Relaxed structures: Hf3TiO8

In Hf3TiO8, every Ti atom was replaced by Si, Zr or Sn. Each began in the structure of Hf3TiO8, and the atoms and the lattice relaxed within its symmetry.

Hf3SiO8 (P-43m), relaxed in PBE (VASP):
{"group": "P-43m", "cell": {"a": 5.02}, "sites": [["Hf", "3c", 0, 0.5, 0.5], ["O", "4e", 0.1943, 0.1943, 0.8057], ["O", "4e", 0.3039, 0.3039, 0.3039], ["Si", "1a", 0, 0, 0]]}

Hf3SiO8 (P-43m), held on the lattice of Hf3TiO8, relaxed in PBE (VASP):
{"group": "P-43m", "cell": {"a": 5.071}, "sites": [["Hf", "3c", 0, 0.5, 0.5], ["O", "4e", 0.1933, 0.1933, 0.8067], ["O", "4e", 0.3051, 0.3051, 0.3051], ["Si", "1a", 0, 0, 0]]}
